Crystal record: CaGa2TiO6 (R3)

This crystal was built from CaIn2TiO6 (R3) by replacing In by Ga.

Method
Structure relaxed by r2SCAN in our DFT code. Also run on that structure: G0W0@HSE06 (VASP). Relaxed separately: PBEsol (our DFT code).

Computing times, on virtual CPUs of a shared Intel Xeon server
Method | k-points | One run
r2SCAN (our DFT code) | 5×5×5 | 70 s on 1 CPU
PBEsol (our DFT code) | 5×5×5 | 61 s on 1 CPU
MS-PBEl (VASP) | 5×5×5 | not given
r2SCAN+D3(BJ)-ATM (our DFT code) | 5×5×5 | 56 s on 1 CPU
HSE12 (VASP) | 3×3×3 | not given
HSE06 (our DFT code) | 3×3×3 | 1.8 min on 1 CPU
G0W0@HSE06 (VASP) | 3×3×3 | not given
evGW@r2SCAN (VASP) | 3×3×3 | not given
G0W0+BSE (VASP) | 5×5×5 | not given
One run is the wall time to compute the 10-atom cell from scratch, at fixed geometry with those k-points, plus any analysis of its bands, orbitals and charges, which differs between methods. The time of a method with +BSE in its name includes its semilocal bands and screening, but not the run whose gap it borrows.

The G0W0@HSE06 gap is rough, as its basis and k-mesh aren't fully converged.

Properties
Property | r2SCAN | G0W0@HSE06 | PBEsol
Band gap (eV) | 3.69 | 5.80 | 3.27
Formation energy (eV/atom) | −2.665 | n/a | −2.499
Volume per atom (Å³) | 10.67 | n/a | 10.66
Mean static permittivity | 18.0 | n/a | 19.0
Bulk modulus (GPa) | n/a | n/a | 175
Harmonic-mean electron mass (m_e) | n/a | n/a | 2.752

In r2SCAN the gap is nearly direct; the valence edge is mainly O p; the conduction edge is mainly Ti d. evGW@r2SCAN tends to overestimate gaps. The self-consistent evGW@r2SCAN in the program VASP gives a band gap of 6.37 eV. Excitons were added by the Bethe-Salpeter equation (G0W0+BSE, in VASP), on PBEsol bands moved rigidly to the gap of G0W0@HSE06. In tests, such excitons' binding energies lay up to 35% above those of published calculations. The ions are held still. In a polar crystal their screening weakens the real binding, at times severalfold if it is well under 1 eV. The equation's k-mesh and limited bands can put its refractive index 5% off, or 10% near the absorption edge. Too narrow a borrowed gap puts the excitons too low by as much, and an index too high. In G0W0+BSE, the lowest direct exciton's binding energy is 0.97 eV, the lowest bright exciton's energy is 4.86 eV and the mean refractive index at 589 nm is 2.13. The binding energy counts from the smallest direct gap, and that exciton is bright.

Stability
At 0 K, r2SCAN finds no imaginary vibration at the zone centre.

Structure
data_CaGa2TiO6
_symmetry_space_group_name_H-M 'R3'
_symmetry_Int_Tables_number 146
_cell_length_a 5.185
_cell_length_b 5.185
_cell_length_c 13.751
_cell_angle_alpha 90
_cell_angle_beta 90
_cell_angle_gamma 120
loop_
_atom_site_label
_atom_site_fract_x
_atom_site_fract_y
_atom_site_fract_z
O1 0.3268 0.009 0.12
O2 0.2671 0.3603 0.2782
Ca1 0 0 0.9883
Ti1 0 0 0.5098
Ga1 0 0 0.2134
Ga2 0 0 0.7176

Ca has 6 O at 2.23 to 2.46 Å; Ti has 6 O at 1.95 to 2.01 Å; Ga has 6 O at 1.90 to 2.11 Å.